Ru2CoIrSi8 (R-3m)

This crystal was built from Ru2CoNiSi8 (R-3m; itself made from CoSi2 by substitution) by replacing Ni by Ir.

VASP relaxed the cell in PBE, with PBE PAW potentials (Si, Co, Ru_pv, Ir), a 450 eV cutoff, Gaussian smearing of 0.1 eV. A copy was also relaxed with the machine-learned potential SevenNet-0.

Computing times, on virtual CPUs of a shared server
Method | k-points | One run
PBE (VASP) | 9×9×9 | 3.7 min on 4 CPUs
r2SCAN (VASP) | 9×9×9 | 7.8 min on 8 CPUs
SevenNet-0 | n/a | under 1 s on 1 CPU
One run is the wall time to compute the 12-atom cell from scratch, at fixed geometry with those k-points, plus any analysis of its bands, orbitals and charges, which differs between methods.

A machine-learned potential finds that this structure, once disturbed, distorts and gains at least 57 meV per atom. The density of states is a broadened average over interpolated bands, and can be 20% or more from the value at the Fermi level itself. The properties listed below are for a state with no moment on Co.

Trigonal, R-3m (No. 166, hexagonal axes), with a = 3.856 Å, c = 41.013 Å
Si 6c (0, 0, 0.0608), 6c (0, 0, 0.3071), 6c (0, 0, 0.1855), 6c (0, 0, 0.4445)
Co 3b (0, 0, 1/2)
Ir 3a (0, 0, 0)
Ru 6c (0, 0, 0.2467)

Property | Method and value
Formation energy (eV/atom) | PBE gives −0.364, SevenNet-0 gives −0.432
Volume per atom (Å³) | PBE gives 14.67, SevenNet-0 gives 14.52
Density of states within 0.4 eV of E_F (states/eV per atom) | PBE gives 0.44

It has no band gap in PBE.

At 0 K, SevenNet-0 finds it unstable against strain.